Y2CN (R-3m)

This crystal was built from Sc2CN (R-3m; itself made from HfN by substitution) by replacing Sc by Y.

Structure relaxed by PBE in our DFT code. Relaxed separately: the machine-learned potential PET-OMat-S, r2SCAN (our DFT code) and RPBE (VASP).

Computing times, on virtual CPUs of a shared Intel Xeon (Granite Rapids) server
Method | k-points | One run
PBE (our DFT code) | 13×13×13 | 32 s on 1 CPU
RPBE (VASP) | 13×13×13 | not given
r2SCAN (our DFT code) | 13×13×13 | 42 s on 1 CPU
PET-OMat-S | n/a | under 1 s on 1 CPU
One run is the wall time to compute the 4-atom cell from scratch, at fixed geometry with those k-points, plus any analysis of its bands, orbitals and charges, which differs between methods.

The density of states is a broadened average over interpolated bands, and can be 20% or more from the value at the Fermi level itself. The formation energy's elemental references include diamond-cubic C. The Fermi velocity is from interpolated bands, which at times puts it 10 to 20% too low.

The crystal is trigonal, R-3m (No. 166, hexagonal axes), with a = 3.501 Å, c = 17.656 Å. Its sites are C 3b (0, 0, 1/2); N 3a (0, 0, 0); Y 6c (0, 0, 0.2533).

Property | PBE | PET-OMat-S | r2SCAN | RPBE
Formation energy (eV/atom) | −0.829 | −0.885 | −1.018 | n/a
Volume per atom (Å³) | 15.62 | 15.61 | 15.59 | 15.94
Bulk modulus (GPa) | 138 | 131 | n/a | n/a
Density of states at E_F (states/eV per atom) | 0.69 | n/a | 0.65 | 0.70
Shear modulus (GPa) | 73 | 74 | n/a | n/a
Debye temperature from elasticity (K) | 487 | 488 | n/a | n/a
Highest phonon at Γ (cm⁻¹) | 527 | 493 | n/a | n/a
Mean Fermi velocity (10⁵ m/s) | 3.7 | n/a | 3.7 | 3.6

It has no band gap in PBE, and the states at the Fermi level are mainly C p and Y d.

At 0 K, PBE finds no imaginary vibration at the zone centre.